Crystal record: Y2Ni2Ge (Immm)

The starting structure is that of Y2Ni2Sn (Immm), with Sn replaced by Ge.

r2SCAN: meta-GGA DFT (our DFT code), gave the structure
PBEsol: plane-wave DFT (our DFT code), relaxed for itself
PET-OMat-S: machine-learned potential, relaxed for itself

Computing times, on virtual CPUs of a shared Intel Xeon (Granite Rapids) server
Method | k-points | One run
r2SCAN (our DFT code) | 12×12×12 | 1.7 min on 4 CPUs
r2SCAN (VASP) | 12×12×12 | not given
PBEsol (our DFT code) | 12×12×12 | 59 s on 4 CPUs
r2SCAN+rVV10 (our DFT code) | 12×12×12 | 2.6 min on 1 CPU
PET-OMat-S | n/a | under 1 s on 1 CPU
One run is the wall time to compute the 5-atom cell from scratch, at fixed geometry with those k-points, plus any analysis of its bands, orbitals and charges, which differs between methods.

The properties listed below are for a state with no moment on Ni. The density of states is a broadened average over interpolated bands, and can be 20% or more from the value at the Fermi level itself.

data_Y2Ni2Ge
_symmetry_space_group_name_H-M 'Immm'
_symmetry_Int_Tables_number 71
_cell_length_a 4.123
_cell_length_b 5.249
_cell_length_c 8.38
_cell_angle_alpha 90
_cell_angle_beta 90
_cell_angle_gamma 90
loop_
_atom_site_label
_atom_site_fract_x
_atom_site_fract_y
_atom_site_fract_z
Ni1 0 0.2379 0.5
Ge1 0 0 0
Y1 0 0.5 0.1975

At 0 K, PET-OMat-S finds no imaginary vibration in a supercell of 40 atoms.

Property | r2SCAN | PBEsol | PET-OMat-S
Formation energy (eV/atom) | −0.636 | −0.661 | −0.630
Volume per atom (Å³) | 18.14 | 17.68 | 18.41
Bulk modulus (GPa) | n/a | n/a | 93
Density of states at E_F (states/eV per atom) | 0.67 | 0.74 | n/a

It has no band gap in r2SCAN, and the states at the Fermi level are mainly Y d and Ni d.